Monoclinic TaCu5 from first principles

This crystal was modelled from TaPt5 (C2/m) by replacing Pt by Cu.

How was it computed?
The geometry is from r2SCAN (500 eV cutoff) under symmetry constraints. Values from the hybrid HSE06 and PBEsol follow a separate relaxation.

Computing times, on virtual CPUs of a shared AMD EPYC server
Method | k-points | One run
r2SCAN | 11×11×7 | 2 min on 1 CPU
PBEsol | 11×11×7 | 67 s on 1 CPU
r2SCAN+rVV10 | 11×11×7 | 70 s on 1 CPU
HSE06 | 9×9×6 | 44 s on 6 CPUs
One run is the wall time to compute the 6-atom cell from scratch, at fixed geometry with those k-points, plus any analysis of its bands, orbitals and charges, which differs between methods.

The cell's proportions changed by 86% as it relaxed. r2SCAN: This metal's shear constants change too much with the k-mesh or smearing to give. HSE06 tends to make a metal's bands too wide and its moments too large, so a GGA is often nearer to measurement. The density of states is a broadened average over interpolated bands, and can be 20% or more from the value at the Fermi level itself.

Where are the atoms?
{"space_group": "C2/m (No. 12)", "abc_angstrom": [8.77, 2.676, 7.053], "angles": [90, 113.47, 90], "sites": [["Ta", "2a", 0, 0, 0], ["Cu", "2c", 0, 0, 0.5], ["Cu", "4i", 0.3262, 0, 0.1795], ["Cu", "4i", 0.335, 0, 0.6524]]}

What does the calculation predict?
Property | Method and value
Formation energy (eV/atom) | r2SCAN gives 0.109, HSE06 gives 0.138, PBEsol gives 0.097
Volume per atom (Å³) | r2SCAN gives 12.65, HSE06 gives 13.04, PBEsol gives 12.50
Bulk modulus (GPa) | r2SCAN gives 171, PBEsol gives 175
Density of states at E_F (states/eV per atom) | r2SCAN gives 0.36, HSE06 gives 0.31, PBEsol gives 0.39
Shear modulus (GPa) | PBEsol gives 54
Debye temperature from elasticity (K) | PBEsol gives 319

It has no band gap in r2SCAN, and the states at the Fermi level are mainly Ta d and Cu d. It has none in HSE06 either.

What is known of its stability?
At 0 K, PBEsol finds no imaginary vibration at the zone centre. In r2SCAN it is unstable against its elements.